Computed properties of CoNi5 (P4/mmm)

The starting structure is a calculated one from the Alexandria database (agm003203650).

Our DFT code relaxed the cell in PBEsol, with our DFT code's soft PAW datasets, plane waves to 420 eV, Gaussian smearing of 0.1 eV. That geometry also served for the hybrid HSE06 (our DFT code). A copy was also relaxed with the machine-learned potential PET-OMat-S.

Computing times, on virtual CPUs of a shared AMD EPYC server
Method | k-points | One run
PBEsol (our DFT code) | 16×16×4 | 58 s on 1 CPU
r2SCAN-L (VASP) | 16×16×4 | not given
r2SCAN (VASP) | 16×16×4 | not given
HSE06 (our DFT code) | 13×13×3 | 1.7 min on 8 CPUs
HSE03 (our DFT code) | 13×13×3 | 50 s on 8 CPUs
PET-OMat-S | n/a | under 1 s on 1 CPU
PBEsol+DMFT (w2dynamics) | 22×22×6 | not given
One run is the wall time to compute the 6-atom cell from scratch, at fixed geometry with those k-points, plus any analysis of its bands, orbitals and charges, which differs between methods. DMFT's k-points and times are for primitive cells, which can have fewer atoms, and one run covers its bands and all the iterations of its loop.

HSE06 tends to make a metal's bands too wide and its moments too large, so a GGA is often nearer to measurement. The density of states is a broadened average over interpolated bands, and can be 20% or more from the value at the Fermi level itself. Bulk CoNi5 was computed with parallel spins. At its relaxed geometry under PBEsol, the lower of two antiparallel starts ends about 20 meV per magnetic atom higher, and no other order was tried.

The crystal is tetragonal (P4/mmm). Its primitive cell in JSON:
{"lattice_angstrom": [[-2.442, 0.0, 0.0], [0.0, -2.442, 0.0], [0.0, 0.0, 10.4439]], "species": ["Co", "Ni", "Ni", "Ni", "Ni", "Ni"], "fractional": [[0.0, 0.0, 0.0], [0.5, 0.5, 0.5], [0.0, 0.0, 0.3342], [0.0, 0.0, 0.6658], [0.5, 0.5, 0.1656], [0.5, 0.5, 0.8344]]}

At 0 K, PBEsol finds no imaginary vibration at the zone centre.

Formation energy (eV/atom): PBEsol gives −0.004, PET-OMat-S gives −0.004
Spin moment per atom (μB): PBEsol gives 0.79, HSE06 gives 0.99
Volume per atom (Å³): PBEsol gives 10.38, PET-OMat-S gives 10.77
Bulk modulus (GPa): PBEsol gives 234, PET-OMat-S gives 201
Density of states at E_F (states/eV per atom): PBEsol gives 1.37, HSE06 gives 0.44
Shear modulus (GPa): PBEsol gives 116, PET-OMat-S gives 95

It has no band gap in PBEsol, and the states at the Fermi level are mainly Ni d. It has none in HSE06 or HSE03 either. Dynamical mean-field theory (PBEsol+DMFT in w2dynamics; U = 7.3 eV and J = 0.88 eV on Co d; U = 8.5 eV and J = 0.93 eV on Ni d) describes the paramagnet at 600 K. Such results depend on U and J. The paramagnet is a metal whose quasiparticles are damped, so its mass enhancement is rough. It has a mass enhancement of 2.3 and unscreened d moments of up to 1.1 μB.